Relaxed structures: Fe5Co3

One point defect at a time was put into Fe5Co3: Co vacancy (site 1 of 2); Fe-on-Co antisite (site 2 of 2). The perfect cell has 32 atoms. Its lattice was held, and the atoms relaxed.

Fe5Co3 (P4/mmm), spin-polarized, relaxed in r2SCAN:
{"group": "P4/mmm", "cell": {"a": 5.683, "c": 2.826}, "sites": [["Co", "1c", 0.5, 0.5, 0], ["Co", "2f", 0, 0.5, 0], ["Fe", "1a", 0, 0, 0], ["Fe", "4k", 0.2515, 0.2515, 0.5]]}

A neutral Co vacancy (site 1 of 2) in Fe5Co3 (P4/mmm), 32-atom cell, spin-polarized, relaxed in r2SCAN:
{"group": "I4/mmm", "cell": {"a": 8.037, "c": 11.305}, "sites": [["Co", "2a", 0, 0, 0], ["Co", "4e", 0, 0, 0.2483], ["Co", "8f", 0.25, 0.25, 0.25], ["Co", "8h", 0.2486, 0.2486, 0], ["Fe", "4c", 0, 0.5, 0], ["Fe", "4d", 0, 0.5, 0.25], ["Fe", "16n", 0, 0.2411, 0.3787], ["Fe", "16n", 0, 0.2492, 0.1256]]}

A neutral Co vacancy (site 1 of 2) in Fe5Co3 (P4/mmm), 32-atom cell, spin-polarized, relaxed in PBEsol:
{"group": "I4/mmm", "cell": {"a": 7.941, "c": 11.197}, "sites": [["Co", "2a", 0, 0, 0], ["Co", "4e", 0, 0, 0.2482], ["Co", "8f", 0.25, 0.25, 0.25], ["Co", "8h", 0.2482, 0.2482, 0], ["Fe", "4c", 0, 0.5, 0], ["Fe", "4d", 0, 0.5, 0.25], ["Fe", "16n", 0, 0.2427, 0.3786], ["Fe", "16n", 0, 0.2506, 0.1255]]}

A neutral Fe-on-Co antisite (site 2 of 2) in Fe5Co3 (P4/mmm), 32-atom cell, spin-polarized, relaxed in r2SCAN:
{"group": "Fmmm", "cell": {"a": 11.305, "b": 11.366, "c": 11.366}, "sites": [["Co", "4a", 0, 0, 0], ["Co", "8c", 0, 0.25, 0.25], ["Co", "8e", 0.25, 0.25, 0], ["Co", "8f", 0.25, 0.25, 0.25], ["Co", "8g", 0.2497, 0, 0], ["Co", "8h", 0, 0.2497, 0], ["Fe", "4b", 0, 0, 0.5], ["Fe", "8d", 0.25, 0, 0.25], ["Fe", "8i", 0, 0, 0.2505], ["Fe", "32p", 0.125, 0.1259, 0.1241], ["Fe", "32p", 0.1256, 0.1264, 0.3756]]}

A neutral Fe-on-Co antisite (site 2 of 2) in Fe5Co3 (P4/mmm), 32-atom cell, spin-polarized, relaxed in PBEsol:
{"group": "Fmmm", "cell": {"a": 11.197, "b": 11.23, "c": 11.23}, "sites": [["Co", "4a", 0, 0, 0], ["Co", "8c", 0, 0.25, 0.25], ["Co", "8e", 0.25, 0.25, 0], ["Co", "8f", 0.25, 0.25, 0.25], ["Co", "8g", 0.2496, 0, 0], ["Co", "8h", 0, 0.2496, 0], ["Fe", "4b", 0, 0, 0.5], ["Fe", "8d", 0.25, 0, 0.25], ["Fe", "8i", 0, 0, 0.2499], ["Fe", "32p", 0.125, 0.1252, 0.3752], ["Fe", "32p", 0.1251, 0.1252, 0.125]]}
